Relaxed structures: PbPSe3

In PbPSe3, one Se atom in 24 (site 1 of 3) was replaced by S or I. All runs used one cell of 40 atoms, in which the atoms and the lattice relaxed.

PbPSe3 (P21/c), relaxed in PBEsol (VASP):
{"group": "P2_1/c", "cell": {"a": 6.944, "b": 7.615, "c": 11.669, "beta": 124.68}, "sites": [["P", "4e", 0.3759, 0.6086, 0.9356], ["Pb", "4e", 0.2831, 0.1112, 0.7489], ["Se", "4e", 0.1206, 0.0037, 0.2284], ["Se", "4e", 0.2223, 0.7065, 0.0455], ["Se", "4e", 0.387, 0.1904, 0.0543]]}

S substituting for Se (site 1 of 3) in PbPSe3 (P21/c), 1 in 24, relaxed in PBEsol (VASP):
40
Lattice="6.9238 7.625 0.0105 -6.9325 7.6331 -0.0032 -6.6344 0.0085 9.5674" pbc="T T T"
Se 1.225 2.246 0.44
Se 1.235 9.866 0.444
Se -4.608 6.165 0.516
Se 2.325 6.174 0.542
P -3.021 4.64 0.612
P -3.038 12.265 0.627
Se -7.607 7.605 2.175
Se -0.682 7.6 2.178
Pb 0.331 4.682 2.414
Pb -3.635 8.478 2.393
Pb 3.297 8.485 2.415
Pb 0.283 12.289 2.394
Se -2.618 3.776 2.598
Se -2.66 11.402 2.614
P -7.217 8.458 4.164
P -0.29 8.454 4.169
Se -4.556 6.054 4.349
Se -5.632 9.984 4.269
Se 1.279 9.999 4.268
S 2.267 6.166 4.41
Se -9.017 9.202 5.212
Se -2.089 9.193 5.222
Se -7.938 5.278 5.296
Se -0.978 5.269 5.303
P -6.352 6.802 5.399
P 0.607 6.801 5.386
Se -4 3.857 6.967
Se -3.999 11.471 6.969
Pb -6.944 2.972 7.176
Pb -9.951 6.791 7.173
Pb -2.998 6.784 7.159
Pb -6.949 10.597 7.185
Se -5.952 7.659 7.386
Se 0.971 7.66 7.382
P -3.613 2.996 8.954
Se -8.969 9.092 9.044
P -3.605 10.621 8.957
Se -7.863 5.401 9.13
Se -2.032 9.085 9.057
Se -7.873 13.014 9.141

I substituting for Se (site 1 of 3) in PbPSe3 (P21/c), 1 in 24, spin-polarized, relaxed in PBEsol (VASP):
40
Lattice="6.9816 7.6422 0.0164 -6.9884 7.6482 0.0388 -6.7142 0.0385 9.6632" pbc="T T T"
Se 1.274 2.267 0.452
Se 2.396 6.129 0.543
Se 1.229 9.918 0.501
P -3.087 4.671 0.638
Se -4.657 6.207 0.553
P -2.984 12.253 0.624
Pb 0.217 4.688 2.322
Se -7.64 7.623 2.263
Se -0.752 7.63 2.307
Pb 3.404 8.55 2.303
Pb -3.714 8.486 2.493
Se -2.475 11.276 2.539
Pb 0.384 12.296 2.544
Se -2.702 3.821 2.636
P -7.288 8.503 4.252
P -0.39 8.485 4.313
Se -5.741 10.071 4.331
I -4.223 13.516 4.254
Se 1.265 9.953 4.376
Se -4.591 6.136 4.472
Se -9.099 9.228 5.29
Se -2.185 9.341 5.3
Se -7.958 5.324 5.426
Se -1.135 5.309 5.389
P -6.402 6.871 5.515
P 0.438 6.845 5.557
Se -4.053 3.881 7.049
Se -4.086 11.543 7.1
Pb -6.987 3.011 7.235
Pb -7.069 10.674 7.245
Pb -3.078 6.831 7.295
Pb -10.102 6.87 7.344
Se -6.026 7.738 7.5
Se 0.861 7.727 7.542
P -3.645 3.013 9.032
Se -9.064 9.115 9.142
P -3.703 10.696 9.087
Se -2.099 9.177 9.162
Se -7.95 13.107 9.224
Se -7.991 5.443 9.258
